Relaxed structures: SnGe3

The amount of P in SnGe3 was varied, by putting it in place of one Ge atom (next to 4 Ge) in cells of 28, 16 and 8 atoms. In each cell the atoms and the lattice relaxed.

SnGe3 (R3m), relaxed in WC (GPAW):
{"group": "R3m", "cell": {"a": 4.175, "c": 20.501}, "sites": [["Ge", "3a", 0, 0, 0.5045], ["Ge", "3a", 0, 0, 0.8751], ["Ge", "3a", 0, 0, 0.9951], ["Sn", "3a", 0, 0, 0.3754]]}

P substituting for Ge (next to 4 Ge) in SnGe3 (R3m), 4.76% P, relaxed in r2SCAN (VASP):
{"group": "R3", "cell": {"a": 11.101, "c": 20.38}, "sites": [["Ge", "3a", 0, 0, 0.2093], ["Ge", "3a", 0, 0, 0.7224], ["Ge", "9b", 0.046, 0.2374, 0.3846], ["Ge", "9b", 0.0469, 0.2356, 0.875], ["Ge", "9b", 0.0489, 0.2382, 0.505], ["Ge", "9b", 0.1408, 0.7128, 0.8398], ["Ge", "9b", 0.1419, 0.7133, 0.7196], ["Ge", "9b", 0.1451, 0.7152, 0.2099], ["P", "3a", 0, 0, 0.8396], ["Sn", "3a", 0, 0, 0.3386], ["Sn", "9b", 0.0462, 0.2354, 0.0057], ["Sn", "9b", 0.143, 0.7145, 0.3405]]}

P substituting for Ge (next to 4 Ge) in SnGe3 (R3m), 4.76% P, relaxed in PBEsol (VASP):
{"group": "R3", "cell": {"a": 11.063, "c": 20.398}, "sites": [["Ge", "3a", 0, 0, 0.4368], ["Ge", "3a", 0, 0, 0.9237], ["Ge", "9b", 0.046, 0.2376, 0.0988], ["Ge", "9b", 0.0466, 0.2347, 0.5895], ["Ge", "9b", 0.0496, 0.2387, 0.2191], ["Ge", "9b", 0.1407, 0.713, 0.5542], ["Ge", "9b", 0.1417, 0.7132, 0.4341], ["Ge", "9b", 0.1457, 0.7158, 0.9242], ["P", "3a", 0, 0, 0.5539], ["Sn", "3a", 0, 0, 0.0527], ["Sn", "9b", 0.046, 0.235, 0.7199], ["Sn", "9b", 0.1431, 0.7144, 0.0544]]}

P substituting for Ge (next to 4 Ge) in SnGe3 (R3m), 4.76% P, relaxed in LDA (SIESTA):
{"group": "R3", "cell": {"a": 11.054, "c": 20.348}, "sites": [["Ge", "3a", 0, 0, 0.4365], ["Ge", "3a", 0, 0, 0.9237], ["Ge", "9b", 0.046, 0.2375, 0.0986], ["Ge", "9b", 0.0466, 0.235, 0.5896], ["Ge", "9b", 0.0496, 0.2386, 0.2193], ["Ge", "9b", 0.1408, 0.713, 0.5543], ["Ge", "9b", 0.1418, 0.7133, 0.4339], ["Ge", "9b", 0.1456, 0.7157, 0.9243], ["P", "3a", 0, 0, 0.554], ["Sn", "3a", 0, 0, 0.0527], ["Sn", "9b", 0.0461, 0.2351, 0.7199], ["Sn", "9b", 0.1431, 0.7145, 0.0545]]}

P substituting for Ge (next to 4 Ge) in SnGe3 (R3m), 8.33% P, relaxed in r2SCAN (VASP):
{"group": "R3m", "cell": {"a": 8.397, "c": 20.332}, "sites": [["Ge", "3a", 0, 0, 0.008], ["Ge", "3a", 0, 0, 0.4947], ["Ge", "9b", 0.0007, 0.5003, 0.4945], ["Ge", "9b", 0.0015, 0.5007, 0.1244], ["Ge", "9b", 0.167, 0.334, 0.3376], ["P", "3a", 0, 0, 0.1265], ["Sn", "3a", 0, 0, 0.6246], ["Sn", "9b", 0.1669, 0.3338, 0.959]]}

P substituting for Ge (next to 4 Ge) in SnGe3 (R3m), 8.33% P, relaxed in PBEsol (VASP):
{"group": "R3m", "cell": {"a": 8.375, "c": 20.294}, "sites": [["Ge", "3a", 0, 0, 0.0084], ["Ge", "3a", 0, 0, 0.4946], ["Ge", "9b", 0.0005, 0.5003, 0.4944], ["Ge", "9b", 0.0016, 0.5008, 0.1244], ["Ge", "9b", 0.167, 0.334, 0.3375], ["P", "3a", 0, 0, 0.1271], ["Sn", "3a", 0, 0, 0.6244], ["Sn", "9b", 0.1667, 0.3334, 0.9589]]}

P substituting for Ge (next to 4 Ge) in SnGe3 (R3m), 8.33% P, relaxed in WC (GPAW):
{"group": "R3m", "cell": {"a": 8.382, "c": 20.311}, "sites": [["Ge", "3a", 0, 0, 0.5082], ["Ge", "3a", 0, 0, 0.9946], ["Ge", "9b", 0.0005, 0.5003, 0.9946], ["Ge", "9b", 0.0015, 0.5007, 0.6244], ["Ge", "9b", 0.167, 0.334, 0.8373], ["P", "3a", 0, 0, 0.6272], ["Sn", "3a", 0, 0, 0.1243], ["Sn", "9b", 0.1667, 0.3334, 0.4589]]}

P substituting for Ge (next to 4 Ge) in SnGe3 (R3m), 8.33% P, relaxed in LDA (SIESTA):
{"group": "R3m", "cell": {"a": 8.367, "c": 20.27}, "sites": [["Ge", "3a", 0, 0, 0.0078], ["Ge", "3a", 0, 0, 0.4948], ["Ge", "9b", 0.0006, 0.5003, 0.4945], ["Ge", "9b", 0.0017, 0.5008, 0.1245], ["Ge", "9b", 0.167, 0.3341, 0.3374], ["P", "3a", 0, 0, 0.1269], ["Sn", "3a", 0, 0, 0.6244], ["Sn", "9b", 0.1669, 0.3337, 0.9589]]}

P substituting for Ge (next to 4 Ge) in SnGe3 (R3m), 16.7% P, relaxed in r2SCAN (VASP):
8
Lattice="-2.1143 3.6621 0 2.1143 3.6621 0 0 -2.4414 -13.2152" pbc="T T T"
Sn 0 0 -12.314
Ge 0 0 -9.646
P 0 2.441 -9.139
Ge 0 2.441 -6.802
Sn 0 4.883 -5.899
Ge 0 4.883 -3.241
Ge 0 0 -2.489
Ge 0 0 -0.027

P substituting for Ge (next to 4 Ge) in SnGe3 (R3m), 16.7% P, relaxed in PBEsol (VASP):
8
Lattice="-2.1079 3.651 0 2.1079 3.651 0 0 -2.434 -13.1697" pbc="T T T"
Sn 0 0 -12.263
Ge 0 0 -9.602
P 0 2.434 -9.119
Ge 0 2.434 -6.783
Sn 0 4.868 -5.881
Ge 0 4.868 -3.229
Ge 0 0 -2.484
Ge 0 0 -0.025

P substituting for Ge (next to 4 Ge) in SnGe3 (R3m), 16.7% P, relaxed in LDA (SIESTA):
8
Lattice="-2.106 3.6477 0 2.106 3.6477 0 0 -2.4318 -13.1436" pbc="T T T"
Sn 0 0 -12.237
Ge 0 0 -9.584
P 0 2.432 -9.109
Ge 0 2.432 -6.766
Sn 0 4.864 -5.868
Ge 0 4.864 -3.224
Ge 0 0 -2.479
Ge 0 0 -0.02
